Relaxed structures: GeSbTe3

Biaxial strain was applied to GeSbTe3 in the (0001) plane. Positive strain is tensile. The atoms and the rest of the lattice relaxed, so that the only stress is the imposed one.

GeSbTe3 (R3m), relaxed in r2SCAN+rVV10 (VASP):
{"group": "R3m", "cell": {"a": 4.097, "c": 31.289}, "sites": [["Ge", "3a", 0, 0, 0.0027], ["Sb", "3a", 0, 0, 0.7968], ["Te", "3a", 0, 0, 0.1885], ["Te", "3a", 0, 0, 0.4011], ["Te", "3a", 0, 0, 0.6217]]}

GeSbTe3 (R3m), relaxed in rev-vdW-DF2 (VASP):
{"group": "R3m", "cell": {"a": 4.129, "c": 30.68}, "sites": [["Ge", "3a", 0, 0, 0.0012], ["Sb", "3a", 0, 0, 0.7986], ["Te", "3a", 0, 0, 0.1921], ["Te", "3a", 0, 0, 0.4009], ["Te", "3a", 0, 0, 0.6182]]}

GeSbTe3 (R3m), +1.5% biaxial strain in the (0001) plane, relaxed in r2SCAN+rVV10 (VASP):
{"group": "R3m", "cell": {"a": 4.158, "c": 30.811}, "sites": [["Ge", "3a", 0, 0, 0.9976], ["Sb", "3a", 0, 0, 0.2029], ["Te", "3a", 0, 0, 0.3787], ["Te", "3a", 0, 0, 0.5988], ["Te", "3a", 0, 0, 0.8111]]}

GeSbTe3 (R3m), +1.5% biaxial strain in the (0001) plane, relaxed in rev-vdW-DF2 (VASP):
{"group": "R3m", "cell": {"a": 4.191, "c": 30.021}, "sites": [["Ge", "3a", 0, 0, 0.0007], ["Sb", "3a", 0, 0, 0.7991], ["Te", "3a", 0, 0, 0.1932], ["Te", "3a", 0, 0, 0.4006], ["Te", "3a", 0, 0, 0.6172]]}

GeSbTe3 (R3m), +3% biaxial strain in the (0001) plane, relaxed in r2SCAN+rVV10 (VASP):
{"group": "R3m", "cell": {"a": 4.22, "c": 30.157}, "sites": [["Ge", "3a", 0, 0, 0.9979], ["Sb", "3a", 0, 0, 0.2025], ["Te", "3a", 0, 0, 0.3794], ["Te", "3a", 0, 0, 0.5991], ["Te", "3a", 0, 0, 0.8103]]}

GeSbTe3 (R3m), +3% biaxial strain in the (0001) plane, relaxed in rev-vdW-DF2 (VASP):
{"group": "R3m", "cell": {"a": 4.252, "c": 29.031}, "sites": [["Ge", "3a", 0, 0, 0.9994], ["Sb", "3a", 0, 0, 0.2002], ["Te", "3a", 0, 0, 0.3841], ["Te", "3a", 0, 0, 0.6003], ["Te", "3a", 0, 0, 0.8051]]}

GeSbTe3 (R3m), +4.5% biaxial strain in the (0001) plane, relaxed in r2SCAN+rVV10 (VASP):
{"group": "R3m", "cell": {"a": 4.281, "c": 28.768}, "sites": [["Ge", "3a", 0, 0, 0.9987], ["Sb", "3a", 0, 0, 0.2012], ["Te", "3a", 0, 0, 0.382], ["Te", "3a", 0, 0, 0.6001], ["Te", "3a", 0, 0, 0.8072]]}

GeSbTe3 (R3m), +4.5% biaxial strain in the (0001) plane, relaxed in rev-vdW-DF2 (VASP):
{"group": "R3m", "cell": {"a": 4.314, "c": 28.157}, "sites": [["Ge", "3a", 0, 0, 0.0006], ["Sb", "3a", 0, 0, 0.8002], ["Te", "3a", 0, 0, 0.1959], ["Te", "3a", 0, 0, 0.3991], ["Te", "3a", 0, 0, 0.6151]]}

GeSbTe3 (R3m), +4.5% biaxial strain in the (0001) plane, other dimensions held, relaxed in r2SCAN+rVV10 (VASP):
{"group": "R3m", "cell": {"a": 4.281, "c": 31.295}, "sites": [["Ge", "3a", 0, 0, 0.9965], ["Sb", "3a", 0, 0, 0.2043], ["Te", "3a", 0, 0, 0.3757], ["Te", "3a", 0, 0, 0.598], ["Te", "3a", 0, 0, 0.8146]]}

GeSbTe3 (R3m), +4.5% biaxial strain in the (0001) plane, other dimensions held, relaxed in rev-vdW-DF2 (VASP):
{"group": "R3m", "cell": {"a": 4.314, "c": 30.69}, "sites": [["Ge", "3a", 0, 0, 0.0014], ["Sb", "3a", 0, 0, 0.7978], ["Te", "3a", 0, 0, 0.1893], ["Te", "3a", 0, 0, 0.402], ["Te", "3a", 0, 0, 0.6204]]}
